Relaxed structures: La2Y2PtCu3

The Y and La atoms of La2Y2PtCu3 were arranged in different patterns on the sites that they share. All patterns used one cell of 16 atoms with 8 of these sites, and the atoms and the lattice relaxed.

La2Y2PtCu3 (Pmm2), Pmm2 order with 75% unlike pairs, relaxed in r2SCAN:
{"group": "Pmm2", "cell": {"a": 3.926, "b": 4.533, "c": 10.563}, "sites": [["Cu", "1b", 0, 0.5, 0.5633], ["Cu", "1c", 0.5, 0, 0.2033], ["Cu", "1d", 0.5, 0.5, 0.0699], ["La", "1b", 0, 0.5, 0.2811], ["La", "1d", 0.5, 0.5, 0.7812], ["Pt", "1a", 0, 0, 0.7173], ["Y", "1a", 0, 0, 0.0023], ["Y", "1c", 0.5, 0, 0.5088]]}

La2Y2PtCu3 (Pmm2), Pmm2 order with 75% unlike pairs, relaxed in PBEsol:
{"group": "Pmm2", "cell": {"a": 3.862, "b": 4.457, "c": 10.491}, "sites": [["Cu", "1b", 0, 0.5, 0.5641], ["Cu", "1c", 0.5, 0, 0.2035], ["Cu", "1d", 0.5, 0.5, 0.0702], ["La", "1b", 0, 0.5, 0.2821], ["La", "1d", 0.5, 0.5, 0.7822], ["Pt", "1a", 0, 0, 0.7168], ["Y", "1a", 0, 0, 0.0016], ["Y", "1c", 0.5, 0, 0.5066]]}

La2Y2PtCu3 (Cm), relaxed in PBEsol:
{"group": "Cm", "cell": {"a": 8.899, "b": 7.689, "c": 11.405, "beta": 112.9}, "sites": [["Cu", "2a", 0.0326, 0.5, 0.0649], ["Cu", "2a", 0.0355, 0, 0.0702], ["Cu", "2a", 0.3469, 0.5, 0.194], ["Cu", "2a", 0.352, 0, 0.2037], ["Cu", "4b", 0.2857, 0.2442, 0.5715], ["La", "2a", 0.391, 0.5, 0.7846], ["La", "2a", 0.4992, 0.5, 0.4987], ["La", "4b", 0.1402, 0.2508, 0.2809], ["Pt", "4b", 0.1109, 0.249, 0.7217], ["Y", "2a", 0.0052, 0.5, 0.5119], ["Y", "2a", 0.3933, 0, 0.7825], ["Y", "4b", 0.249, 0.2471, 0.9977]]}

La2Y2PtCu3 (Pmm2), Pmm2 order with 50% unlike pairs, relaxed in r2SCAN:
{"group": "Pmm2", "cell": {"a": 3.954, "b": 4.5, "c": 10.546}, "sites": [["Cu", "1b", 0, 0.5, 0.5609], ["Cu", "1c", 0.5, 0, 0.2035], ["Cu", "1d", 0.5, 0.5, 0.0763], ["La", "1c", 0.5, 0, 0.4959], ["La", "1d", 0.5, 0.5, 0.7866], ["Pt", "1a", 0, 0, 0.7255], ["Y", "1a", 0, 0, 0.0084], ["Y", "1b", 0, 0.5, 0.2701]]}

La2Y2PtCu3 (Pmm2), Pmm2 order with 50% unlike pairs, relaxed in PBEsol:
{"group": "Pmm2", "cell": {"a": 3.894, "b": 4.434, "c": 10.448}, "sites": [["Cu", "1a", 0, 0, 0.2039], ["Cu", "1b", 0, 0.5, 0.0759], ["Cu", "1d", 0.5, 0.5, 0.5623], ["La", "1a", 0, 0, 0.4949], ["La", "1b", 0, 0.5, 0.7866], ["Pt", "1c", 0.5, 0, 0.7245], ["Y", "1c", 0.5, 0, 0.0071], ["Y", "1d", 0.5, 0.5, 0.2721]]}

La2Y2PtCu3 (Pmm2), Pmm2 order with 25% unlike pairs, relaxed in r2SCAN:
{"group": "Pmm2", "cell": {"a": 3.848, "b": 4.51, "c": 10.818}, "sites": [["Cu", "1a", 0, 0, 0.2196], ["Cu", "1b", 0, 0.5, 0.0853], ["Cu", "1d", 0.5, 0.5, 0.553], ["La", "1b", 0, 0.5, 0.7701], ["La", "1c", 0.5, 0, 0.0092], ["Pt", "1c", 0.5, 0, 0.7063], ["Y", "1a", 0, 0, 0.4983], ["Y", "1d", 0.5, 0.5, 0.2854]]}

La2Y2PtCu3 (Pmm2), Pmm2 order with 25% unlike pairs, relaxed in PBEsol:
{"group": "Pmm2", "cell": {"a": 3.801, "b": 4.453, "c": 10.649}, "sites": [["Cu", "1b", 0, 0.5, 0.5547], ["Cu", "1c", 0.5, 0, 0.2184], ["Cu", "1d", 0.5, 0.5, 0.085], ["La", "1a", 0, 0, 0.0065], ["La", "1d", 0.5, 0.5, 0.7736], ["Pt", "1a", 0, 0, 0.706], ["Y", "1b", 0, 0.5, 0.2856], ["Y", "1c", 0.5, 0, 0.4974]]}
